Relaxed structures: Cd2OS

In Cd2OS, one Cd atom in 16 (4-fold site) was replaced by Cu, Zn or Hg. All runs used one cell of 32 atoms, in which the atoms and the lattice relaxed.

Cu substituting for Cd (4-fold site) in Cd2OS (Pnma), 1 in 16, spin-polarized, relaxed in r2SCAN:
32
Lattice="-5.7606 3.6998 0.0213 5.7606 3.6998 -0.0213 0.048 3.6998 -13.8424" pbc="T T T"
S -1.557 4.625 -12.965
S -1.423 8.325 -12.89
Cd 1.705 4.625 -12.725
Cd 1.578 8.325 -12.729
O 1.285 6.448 -11.488
O -4.476 6.501 -11.467
Cd -0.923 6.431 -11.28
Cd 4.838 6.519 -11.301
Cd 1.983 6.431 -9.481
Cd -3.778 6.518 -9.46
O 4.188 6.464 -9.262
O -1.572 6.485 -9.241
Cd -1.293 4.625 -7.974
Cd -1.142 8.325 -8.034
S 1.503 8.325 -7.854
S 1.329 4.625 -7.806
S -1.317 2.655 -5.847
Cd 1.342 2.783 -5.763
Cd 1.342 6.467 -5.763
S -1.317 6.594 -5.847
O 1.844 4.625 -4.552
O -4.069 4.625 -4.55
Cu 3.802 4.625 -4.412
Cd -1.885 4.625 -4.347
Cd -4.99 4.625 -2.635
Cd 1.043 4.625 -2.571
O 4.324 4.625 -2.545
O -1.171 4.625 -2.346
Cd -1.675 2.772 -1.206
Cd -1.675 6.477 -1.206
S 1.464 2.72 -0.966
S 1.464 6.529 -0.966

Cu substituting for Cd (4-fold site) in Cd2OS (Pnma), 1 in 16, spin-polarized, relaxed in PBEsol (doubtful):
32
Lattice="-5.7938 3.6453 0.0122 5.7938 3.6453 -0.0122 0.0271 3.6453 -13.7049" pbc="T T T"
S -1.613 4.557 -12.865
S -1.447 8.202 -12.792
Cd 1.752 4.557 -12.588
Cd 1.591 8.202 -12.597
O 1.265 6.349 -11.356
O -4.529 6.409 -11.344
Cd -0.932 6.325 -11.19
Cd 4.862 6.434 -11.202
Cd 1.989 6.306 -9.365
Cd -3.805 6.453 -9.353
O -1.609 6.401 -9.164
O 4.185 6.358 -9.177
Cd -1.071 8.202 -7.99
Cd -1.341 4.557 -7.898
S 1.236 4.557 -7.701
S 1.54 8.202 -7.747
S -1.327 2.573 -5.802
S -1.327 6.54 -5.802
Cd 1.301 2.752 -5.68
Cd 1.301 6.361 -5.68
O -4.082 4.557 -4.496
O 1.839 4.557 -4.492
Cu 3.86 4.557 -4.389
Cd -1.905 4.557 -4.341
Cd -5.023 4.557 -2.591
Cd 1.022 4.557 -2.535
O 4.372 4.557 -2.524
O -1.185 4.557 -2.348
Cd -1.728 2.729 -1.208
Cd -1.728 6.385 -1.208
S 1.486 2.684 -0.927
S 1.486 6.43 -0.927

Cu substituting for Cd (4-fold site) in Cd2OS (Pnma), 1 in 16, spin-polarized, relaxed in r2SCAN+D4:
32
Lattice="-5.6232 3.7023 0.0252 5.6232 3.7023 -0.0252 0.056 3.7023 -13.9141" pbc="T T T"
S -1.486 4.628 -13.045
S -1.369 8.33 -12.966
Cd 1.62 4.628 -12.793
Cd 1.518 8.33 -12.796
O -4.356 6.503 -11.524
O 1.267 6.455 -11.549
Cd 4.672 6.519 -11.366
Cd -0.951 6.44 -11.341
Cd 1.884 6.444 -9.525
Cd -3.739 6.514 -9.5
O -1.521 6.485 -9.289
O 4.102 6.473 -9.314
Cd -1.168 8.33 -8.07
Cd -1.276 4.628 -8.016
S 1.48 8.33 -7.884
S 1.344 4.628 -7.836
S -1.296 2.655 -5.887
S -1.296 6.601 -5.887
Cd 1.351 2.778 -5.795
Cd 1.351 6.477 -5.795
O -3.955 4.628 -4.572
O 1.786 4.628 -4.581
Cd -1.766 4.628 -4.371
Cu 3.746 4.628 -4.442
Cd -4.835 4.628 -2.653
Cd 1.098 4.628 -2.568
O 4.194 4.628 -2.564
O -1.13 4.628 -2.356
Cd -1.592 2.779 -1.208
Cd -1.592 6.477 -1.208
S 1.406 2.715 -0.963
S 1.406 6.541 -0.963

Zn substituting for Cd (4-fold site) in Cd2OS (Pnma), 1 in 16, relaxed in r2SCAN:
32
Lattice="-5.8362 3.7099 0.0092 5.8362 3.7099 -0.0092 0.0212 3.7099 -13.7343" pbc="T T T"
S -1.59 4.637 -12.866
S -1.484 8.347 -12.788
Cd 1.73 4.637 -12.616
Cd 1.618 8.347 -12.616
O -4.554 6.515 -11.387
O 1.283 6.47 -11.397
Cd -0.919 6.457 -11.198
Cd 4.917 6.527 -11.207
Cd 2.02 6.442 -9.399
Cd -3.816 6.543 -9.39
O -1.616 6.513 -9.171
O 4.22 6.471 -9.18
Cd -1.143 8.347 -7.964
Cd -1.32 4.637 -7.938
S 1.292 4.637 -7.758
S 1.503 8.347 -7.794
S -1.33 2.684 -5.8
S -1.33 6.591 -5.8
Cd 1.304 2.793 -5.707
Cd 1.304 6.481 -5.707
O -4.146 4.637 -4.525
O 1.83 4.637 -4.511
Zn 3.796 4.637 -4.37
Cd -1.967 4.637 -4.324
Cd -5.039 4.637 -2.594
Cd 0.98 4.637 -2.55
O 4.431 4.637 -2.541
O -1.219 4.637 -2.327
Cd -1.716 2.77 -1.207
Cd -1.716 6.505 -1.207
S 1.508 2.744 -0.955
S 1.508 6.53 -0.955

Zn substituting for Cd (4-fold site) in Cd2OS (Pnma), 1 in 16, relaxed in PBEsol:
32
Lattice="-5.8032 3.6806 0.0049 5.8032 3.6806 -0.0049 0.011 3.6806 -13.6324" pbc="T T T"
S -1.607 4.601 -12.796
S -1.465 8.281 -12.723
Cd 1.747 4.601 -12.51
Cd 1.606 8.281 -12.513
O 1.263 6.414 -11.302
O -4.54 6.469 -11.297
Cd -0.934 6.398 -11.136
Cd 4.869 6.484 -11.14
Cd 1.988 6.376 -9.307
Cd -3.816 6.506 -9.302
O 4.182 6.415 -9.12
O -1.621 6.468 -9.115
Cd -1.334 4.601 -7.879
Cd -1.107 8.281 -7.922
S 1.246 4.601 -7.674
S 1.51 8.281 -7.714
S -1.327 2.655 -5.787
S -1.327 6.547 -5.787
Cd 1.27 2.771 -5.656
Cd 1.27 6.43 -5.656
O -4.116 4.601 -4.487
O 1.813 4.601 -4.468
Cd -1.939 4.601 -4.322
Zn 3.779 4.601 -4.346
Cd -4.993 4.601 -2.555
Cd 0.986 4.601 -2.506
O 4.416 4.601 -2.522
O -1.208 4.601 -2.325
Cd -1.721 2.748 -1.205
Cd -1.721 6.453 -1.205
S 1.504 2.72 -0.92
S 1.504 6.481 -0.92

Zn substituting for Cd (4-fold site) in Cd2OS (Pnma), 1 in 16, relaxed in r2SCAN+D4:
32
Lattice="-5.6975 3.7119 0.0124 5.6975 3.7119 -0.0124 0.028 3.7119 -13.8109" pbc="T T T"
S -1.527 4.64 -12.948
S -1.418 8.352 -12.871
Cd 1.65 4.64 -12.692
Cd 1.545 8.352 -12.69
O -4.434 6.519 -11.451
O 1.263 6.473 -11.463
Cd -0.947 6.462 -11.261
Cd 4.751 6.529 -11.274
Cd -3.775 6.542 -9.437
Cd 1.922 6.45 -9.449
O -1.566 6.516 -9.221
O 4.131 6.476 -9.233
Cd -1.309 4.64 -7.983
Cd -1.162 8.352 -8.003
S 1.3 4.64 -7.788
S 1.49 8.352 -7.828
S -1.315 2.681 -5.844
S -1.315 6.599 -5.844
Cd 1.314 2.791 -5.743
Cd 1.314 6.489 -5.743
O -4.033 4.64 -4.555
O 1.769 4.64 -4.539
Zn 3.735 4.64 -4.396
Cd -1.85 4.64 -4.349
Cd -4.869 4.64 -2.613
Cd 1.02 4.64 -2.551
O 4.316 4.64 -2.558
O -1.188 4.64 -2.335
Cd -1.631 2.77 -1.208
Cd -1.631 6.509 -1.208
S 1.449 2.74 -0.949
S 1.449 6.539 -0.949

Hg substituting for Cd (4-fold site) in Cd2OS (Pnma), 1 in 16, relaxed in r2SCAN:
32
Lattice="-5.7913 3.7208 -0.006 5.7913 3.7208 0.006 -0.0135 3.7208 -13.9778" pbc="T T T"
S -1.513 4.651 -13.029
S -1.55 8.372 -13.041
Cd 1.611 4.651 -12.815
Cd 1.652 8.372 -12.81
O -4.533 6.505 -11.6
O 1.258 6.518 -11.594
Cd -0.949 6.519 -11.401
Cd 4.842 6.504 -11.395
Cd -3.854 6.52 -9.573
Cd 1.937 6.503 -9.567
O -1.645 6.522 -9.385
O 4.146 6.501 -9.379
Cd -1.285 4.651 -8.176
Cd -1.249 8.372 -8.159
S 1.327 4.651 -7.943
S 1.383 8.372 -7.928
S -1.409 2.779 -6.077
S -1.409 6.523 -6.077
Cd 1.244 2.792 -5.825
Cd 1.244 6.51 -5.825
O -4.162 4.651 -4.609
O 1.565 4.651 -4.625
Cd -1.948 4.651 -4.428
Hg 3.921 4.651 -4.358
Cd -4.816 4.651 -2.578
Cd 0.947 4.651 -2.589
O -1.272 4.651 -2.398
O 4.549 4.651 -2.298
Cd -1.643 2.817 -1.144
Cd -1.643 6.485 -1.144
S 1.518 2.799 -0.936
S 1.518 6.503 -0.936

Hg substituting for Cd (4-fold site) in Cd2OS (Pnma), 1 in 16, relaxed in PBEsol:
32
Lattice="-5.8402 3.678 -0.0048 5.8402 3.678 0.0048 -0.0107 3.678 -13.8022" pbc="T T T"
S -1.537 4.598 -12.886
S -1.581 8.276 -12.897
Cd 1.67 4.598 -12.648
Cd 1.717 8.276 -12.64
O -4.573 6.43 -11.441
O 1.267 6.443 -11.436
Cd -0.928 6.445 -11.278
Cd 4.913 6.428 -11.273
Cd -3.856 6.445 -9.432
Cd 1.984 6.428 -9.427
O -1.659 6.445 -9.278
O 4.181 6.428 -9.273
Cd -1.245 4.598 -8.081
Cd -1.209 8.276 -8.07
S 1.331 4.598 -7.82
S 1.38 8.276 -7.805
S -1.398 2.753 -6.022
S -1.398 6.442 -6.022
Cd 1.207 2.76 -5.746
Cd 1.207 6.435 -5.746
O 1.598 4.598 -4.553
O -4.198 4.598 -4.54
Cd -1.999 4.598 -4.387
Hg 3.924 4.598 -4.332
Cd -4.885 4.598 -2.524
Cd 0.925 4.598 -2.537
O -1.28 4.598 -2.379
O 4.592 4.598 -2.283
Cd -1.706 2.782 -1.138
Cd -1.706 6.413 -1.138
S 1.546 2.768 -0.903
S 1.546 6.427 -0.903

Hg substituting for Cd (4-fold site) in Cd2OS (Pnma), 1 in 16, relaxed in r2SCAN+D4:
32
Lattice="-5.5035 3.7464 -0.0087 5.5035 3.7464 0.0087 -0.019 3.7464 -14.1896" pbc="T T T"
S -1.415 4.683 -13.254
S -1.426 8.429 -13.257
Cd 1.449 4.683 -12.994
Cd 1.465 8.429 -12.99
O -4.305 6.555 -11.77
O 1.199 6.558 -11.761
Cd -1.046 6.557 -11.591
Cd 4.458 6.555 -11.582
Cd 1.696 6.542 -9.695
Cd -3.807 6.57 -9.703
O 3.942 6.542 -9.526
O -1.561 6.571 -9.535
Cd -1.32 4.683 -8.316
Cd -1.283 8.429 -8.296
S 1.281 4.683 -8.035
S 1.358 8.429 -8.032
S -1.385 2.773 -6.186
S -1.385 6.593 -6.186
Cd 1.272 2.801 -5.89
Cd 1.272 6.565 -5.89
O -3.91 4.683 -4.672
O 1.383 4.683 -4.684
Cd -1.651 4.683 -4.526
Hg 3.833 4.683 -4.432
Cd -4.424 4.683 -2.618
Cd 1.035 4.683 -2.599
O -1.225 4.683 -2.436
O 4.315 4.683 -2.355
Cd -1.466 2.834 -1.178
Cd -1.466 6.532 -1.178
S 1.407 2.812 -0.932
S 1.407 6.554 -0.932
